Relaxed structures: La2OSe2

Films of La2OSe2 with (100) faces were cut to different thicknesses. Each has the bulk's composition, and bare surfaces. Indices refer to the conventional cell of the ordered crystal (Cmc21). The in-plane lattice was held at the bulk's, and all atoms relaxed.

La2OSe2 (Cmc21), relaxed in r2SCAN:
{"group": "Cmc2_1", "cell": {"a": 4.163, "b": 16.509, "c": 7.486}, "sites": [["La", "4a", 0, 0.0663, 0.9987], ["La", "4a", 0, 0.3412, 0.886], ["O", "4a", 0, 0.1073, 0.2974], ["Se", "4a", 0, 0.2934, 0.4958], ["Se", "4a", 0, 0.4636, 0.1887]]}

La2OSe2 (Cmc21), relaxed in r2SCAN+rVV10:
{"group": "Cmc2_1", "cell": {"a": 4.17, "b": 15.96, "c": 7.517}, "sites": [["La", "4a", 0, 0.0591, 0.9933], ["La", "4a", 0, 0.342, 0.8802], ["O", "4a", 0, 0.0977, 0.3074], ["Se", "4a", 0, 0.2941, 0.497], ["Se", "4a", 0, 0.4595, 0.1887]]}

The (100) surface of La2OSe2 (Cmc21), 4.2 Å film, relaxed in HSE06:
20
Lattice="7.4551 0 0 0 16.6245 0 0 0 15.077" pbc="T T F"
Se 4.748 1.545 4.718
Se 1.021 15.08 4.718
La 7.3 0.752 6.043
La 3.572 15.872 6.043
Se 0.349 3.822 6.203
Se 4.076 12.803 6.203
La 3.038 2.914 6.642
La 6.765 13.71 6.642
O 2.209 0.884 6.862
O 5.936 15.741 6.862
O 5.936 7.428 8.215
O 2.209 9.196 8.215
La 6.765 5.398 8.435
La 3.038 11.226 8.435
Se 4.076 4.49 8.874
Se 0.349 12.134 8.874
La 3.572 7.56 9.034
La 7.3 9.064 9.034
Se 1.021 6.767 10.359
Se 4.748 9.857 10.359

The (100) surface of La2OSe2 (Cmc21), 4.2 Å film, relaxed in PBEsol:
20
Lattice="7.4801 0 0 0 15.6194 0 0 0 15.077" pbc="T T F"
Se 4.785 1.547 4.574
Se 1.045 14.072 4.574
La 7.33 0.752 5.855
La 3.59 14.868 5.855
Se 0.327 3.765 6.175
Se 4.067 11.854 6.175
La 3.047 2.887 6.466
La 6.787 12.732 6.466
O 2.214 0.874 6.639
O 5.954 14.746 6.639
O 5.954 6.936 8.438
O 2.214 8.684 8.438
La 6.787 4.923 8.611
La 3.047 10.697 8.611
Se 4.067 4.045 8.902
Se 0.327 11.575 8.902
La 3.59 7.058 9.222
La 7.33 8.561 9.222
Se 1.045 6.263 10.503
Se 4.785 9.357 10.503

The (100) surface of La2OSe2 (Cmc21), 4.2 Å film, relaxed in r2SCAN:
20
Lattice="7.4873 0 0 0 16.5036 0 0 0 15.077" pbc="T T F"
Se 4.775 1.538 4.659
Se 1.031 14.965 4.659
La 7.331 0.762 5.988
La 3.587 15.742 5.988
Se 0.338 3.828 6.212
Se 4.082 12.676 6.212
La 3.056 2.926 6.574
La 6.799 13.577 6.574
O 2.22 0.891 6.796
O 5.964 15.612 6.796
O 5.964 7.36 8.281
O 2.22 9.143 8.281
La 6.799 5.325 8.503
La 3.056 11.178 8.503
Se 4.082 4.424 8.865
Se 0.338 12.079 8.865
La 3.587 7.49 9.089
La 7.331 9.014 9.089
Se 1.031 6.713 10.418
Se 4.775 9.79 10.418

The (100) surface of La2OSe2 (Cmc21), 4.2 Å film, relaxed in r2SCAN+rVV10:
20
Lattice="7.5229 0 0 0 15.9313 0 0 0 15.077" pbc="T T F"
Se 4.806 1.541 4.572
Se 1.045 14.391 4.572
La 7.366 0.761 5.888
La 3.605 15.171 5.888
Se 0.334 3.81 6.182
Se 4.096 12.121 6.182
La 3.067 2.909 6.479
La 6.829 13.022 6.479
O 2.23 0.884 6.682
O 5.991 15.048 6.682
O 5.991 7.082 8.395
O 2.23 8.849 8.395
La 6.829 5.057 8.598
La 3.067 10.875 8.598
Se 4.096 4.155 8.895
Se 0.334 11.776 8.895
La 3.605 7.205 9.189
La 7.366 8.726 9.189
Se 1.045 6.425 10.505
Se 4.806 9.506 10.505

The (100) surface of La2OSe2 (Cmc21), 6.2 Å film, relaxed in HSE06:
30
Lattice="7.4551 0 0 0 16.6245 0 0 0 17.1539" pbc="T T F"
O 5.38 7.971 5.652
O 1.652 8.653 5.652
Se 5.29 0.433 6.384
La 3.348 7.561 6.38
La 7.075 9.063 6.38
Se 1.562 16.191 6.384
Se 0.324 3.375 6.482
Se 4.051 13.25 6.482
La 3.047 2.277 6.612
La 6.774 14.348 6.612
La 7.437 0.946 8.577
O 2.682 1.483 8.577
Se 3.935 4.74 8.577
La 6.896 4.99 8.577
Se 0.932 7.469 8.577
Se 4.659 9.155 8.577
La 3.168 11.634 8.577
Se 0.207 11.884 8.577
O 6.41 15.141 8.577
La 3.71 15.679 8.577
La 3.047 2.277 10.542
La 6.774 14.348 10.542
Se 0.324 3.375 10.671
Se 4.051 13.25 10.671
Se 5.29 0.433 10.769
La 3.348 7.561 10.774
La 7.075 9.063 10.774
Se 1.562 16.191 10.769
O 5.38 7.971 11.502
O 1.652 8.653 11.502

The (100) surface of La2OSe2 (Cmc21), 6.2 Å film, relaxed in PBEsol:
30
Lattice="7.4801 0 0 0 15.6194 0 0 0 17.1539" pbc="T T F"
O 5.627 7.386 5.701
O 1.886 8.233 5.701
Se 5.182 0.438 6.392
La 3.557 7.042 6.377
La 7.297 8.577 6.377
Se 1.442 15.181 6.392
Se 0.225 3.352 6.542
Se 3.965 12.267 6.542
La 2.916 2.208 6.617
La 6.656 13.411 6.617
La 7.33 0.964 8.577
O 2.533 1.403 8.577
Se 3.901 4.488 8.577
La 6.813 5.022 8.577
Se 1.259 7.201 8.577
Se 4.999 8.418 8.577
La 3.073 10.598 8.577
Se 0.161 11.131 8.577
O 6.273 14.216 8.577
La 3.59 14.656 8.577
La 2.916 2.208 10.537
La 6.656 13.411 10.537
Se 0.225 3.352 10.612
Se 3.965 12.267 10.612
Se 5.182 0.438 10.762
La 3.557 7.042 10.777
La 7.297 8.577 10.777
Se 1.442 15.181 10.762
O 5.627 7.386 11.453
O 1.886 8.233 11.453

The (100) surface of La2OSe2 (Cmc21), 6.2 Å film, relaxed in r2SCAN:
30
Lattice="7.4873 0 0 0 16.5036 0 0 0 17.1539" pbc="T T F"
O 5.443 7.875 5.666
O 1.7 8.628 5.666
Se 5.292 0.44 6.386
La 3.387 7.484 6.378
La 7.131 9.02 6.378
Se 1.548 16.063 6.386
Se 0.319 3.401 6.489
Se 4.062 13.103 6.489
La 3.042 2.283 6.603
La 6.786 14.221 6.603
La 7.45 0.956 8.577
O 2.668 1.481 8.577
Se 3.934 4.717 8.577
La 6.897 5.025 8.577
Se 0.988 7.455 8.577
Se 4.731 9.049 8.577
La 3.153 11.478 8.577
Se 0.191 11.787 8.577
O 6.412 15.023 8.577
La 3.706 15.547 8.577
La 3.042 2.283 10.551
La 6.786 14.221 10.551
Se 0.319 3.401 10.665
Se 4.062 13.103 10.665
Se 5.292 0.44 10.768
La 3.387 7.484 10.776
La 7.131 9.02 10.776
Se 1.548 16.063 10.768
O 5.443 7.875 11.488
O 1.7 8.628 11.488

The (100) surface of La2OSe2 (Cmc21), 6.2 Å film, relaxed in r2SCAN+rVV10:
30
Lattice="7.5229 0 0 0 15.9313 0 0 0 17.1539" pbc="T T F"
O 5.585 7.544 5.675
O 1.823 8.388 5.675
Se 5.255 0.449 6.388
La 3.498 7.191 6.352
La 7.26 8.74 6.352
Se 1.493 15.482 6.388
Se 0.278 3.417 6.514
Se 4.04 12.514 6.514
La 2.981 2.242 6.606
La 6.742 13.689 6.606
La 7.416 0.974 8.577
O 2.596 1.435 8.577
Se 3.933 4.571 8.577
La 6.866 5.062 8.577
Se 1.168 7.323 8.577
Se 4.929 8.608 8.577
La 3.105 10.87 8.577
Se 0.172 11.36 8.577
O 6.357 14.496 8.577
La 3.654 14.958 8.577
La 2.981 2.242 10.548
La 6.742 13.689 10.548
Se 0.278 3.417 10.64
Se 4.04 12.514 10.64
Se 5.255 0.449 10.766
La 3.498 7.191 10.802
La 7.26 8.74 10.802
Se 1.493 15.482 10.766
O 5.585 7.544 11.479
O 1.823 8.388 11.479

The (100) surface of La2OSe2 (Cmc21), 8.3 Å film, relaxed in HSE06:
40
Lattice="7.4551 0 0 0 16.6245 0 0 0 19.2309" pbc="T T F"
O 5.61 8.004 5.454
O 1.882 8.62 5.454
La 3.596 7.567 6.203
La 7.323 9.058 6.203
Se 5.142 0.459 6.498
Se 1.415 16.166 6.498
La 2.805 2.274 6.654
La 6.533 14.351 6.654
Se 0.136 3.421 6.784
Se 3.863 13.204 6.784
Se 3.889 4.848 8.229
Se 0.161 11.776 8.229
Se 1.294 7.623 8.481
Se 5.021 9.002 8.481
La 7.332 0.988 8.609
La 3.605 15.636 8.609
O 2.409 1.637 8.665
O 6.136 14.988 8.665
La 6.801 5.39 8.802
La 3.074 11.235 8.802
La 3.074 2.923 10.429
La 6.801 13.702 10.429
O 6.136 6.676 10.566
La 3.605 7.324 10.622
La 7.332 9.301 10.622
O 2.409 9.949 10.566
Se 5.021 0.689 10.75
Se 1.294 15.935 10.75
Se 0.161 3.464 11.001
Se 3.889 13.161 11.001
Se 3.863 4.892 12.447
Se 0.136 11.733 12.447
La 6.533 6.039 12.577
La 2.805 10.586 12.577
Se 1.415 7.854 12.733
Se 5.142 8.771 12.733
La 7.323 0.746 13.028
La 3.596 15.879 13.028
O 1.882 0.308 13.777
O 5.61 16.316 13.777

The (100) surface of La2OSe2 (Cmc21), 8.3 Å film, relaxed in PBEsol:
40
Lattice="7.4801 0 0 0 15.6194 0 0 0 19.2309" pbc="T T F"
O 5.601 7.493 5.513
O 1.861 8.127 5.513
La 3.589 7.074 6.255
La 7.329 8.545 6.255
Se 5.151 0.465 6.365
Se 1.41 15.155 6.365
La 2.832 2.214 6.568
La 6.572 13.406 6.568
Se 0.188 3.366 6.778
Se 3.928 12.254 6.778
Se 3.864 4.553 8.315
Se 0.124 11.067 8.315
La 7.315 0.928 8.502
O 2.512 1.419 8.548
Se 1.365 7.287 8.532
Se 5.105 8.333 8.532
O 6.252 14.201 8.548
La 3.574 14.691 8.502
La 6.729 5.226 8.807
La 2.989 10.394 8.807
La 2.989 2.584 10.424
La 6.729 13.036 10.424
Se 5.105 0.523 10.699
O 6.252 6.391 10.683
La 3.574 6.881 10.729
La 7.315 8.738 10.729
O 2.512 9.228 10.683
Se 1.365 15.096 10.699
Se 0.124 3.257 10.916
Se 3.864 12.362 10.916
Se 3.928 4.444 12.452
Se 0.188 11.175 12.452
La 6.572 5.596 12.663
La 2.832 10.024 12.663
Se 1.41 7.345 12.866
Se 5.151 8.275 12.866
La 7.329 0.736 12.976
La 3.589 14.884 12.976
O 1.861 0.317 13.718
O 5.601 15.303 13.718

The (100) surface of La2OSe2 (Cmc21), 8.3 Å film, relaxed in r2SCAN:
40
Lattice="7.4873 0 0 0 16.5036 0 0 0 19.2309" pbc="T T F"
O 5.636 7.925 5.476
O 1.892 8.578 5.476
La 3.606 7.494 6.216
La 7.35 9.01 6.216
Se 5.152 0.461 6.442
Se 1.409 16.042 6.442
La 2.826 2.283 6.613
La 6.57 14.22 6.613
Se 0.154 3.439 6.785
Se 3.898 13.064 6.785
Se 3.897 4.805 8.243
Se 0.154 11.699 8.243
Se 1.312 7.602 8.502
Se 5.056 8.901 8.502
La 7.343 0.97 8.566
O 2.451 1.586 8.624
O 6.194 14.918 8.624
La 3.6 15.533 8.566
La 6.805 5.399 8.803
La 3.061 11.105 8.803
La 3.061 2.853 10.428
La 6.805 13.651 10.428
O 6.194 6.666 10.607
O 2.451 9.837 10.607
Se 5.056 0.649 10.729
La 3.6 7.281 10.665
La 7.343 9.222 10.665
Se 1.312 15.854 10.729
Se 0.154 3.447 10.987
Se 3.897 13.056 10.987
Se 3.898 4.813 12.446
Se 0.154 11.691 12.446
La 6.57 5.969 12.618
La 2.826 10.535 12.618
Se 1.409 7.79 12.789
Se 5.152 8.713 12.789
La 7.35 0.758 13.015
La 3.606 15.745 13.015
O 1.892 0.327 13.755
O 5.636 16.177 13.755

The (100) surface of La2OSe2 (Cmc21), 8.3 Å film, relaxed in r2SCAN+rVV10:
40
Lattice="7.5229 0 0 0 15.9313 0 0 0 19.2309" pbc="T T F"
O 5.649 7.634 5.513
O 1.887 8.297 5.513
La 3.615 7.217 6.244
La 7.377 8.714 6.244
Se 5.17 0.47 6.344
Se 1.409 15.462 6.344
La 2.845 2.255 6.549
La 6.606 13.677 6.549
Se 0.187 3.438 6.759
Se 3.948 12.494 6.759
Se 3.905 4.634 8.292
Se 0.144 11.297 8.292
La 7.353 0.947 8.48
O 2.507 1.471 8.536
O 6.268 14.46 8.536
La 3.591 14.984 8.48
Se 1.356 7.414 8.551
Se 5.118 8.517 8.551
La 6.783 5.314 8.813
La 3.021 10.617 8.813
La 3.021 2.651 10.418
La 6.783 13.28 10.418
Se 5.118 0.552 10.68
O 6.268 6.494 10.695
O 2.507 9.437 10.695
Se 1.356 15.38 10.68
La 3.591 7.018 10.751
La 7.353 8.913 10.751
Se 0.144 3.332 10.939
Se 3.905 12.6 10.939
Se 3.948 4.528 12.472
Se 0.187 11.403 12.472
La 6.606 5.711 12.682
La 2.845 10.22 12.682
Se 1.409 7.496 12.887
Se 5.17 8.435 12.887
La 7.377 0.749 12.987
La 3.615 15.183 12.987
O 1.887 0.331 13.718
O 5.649 15.6 13.718
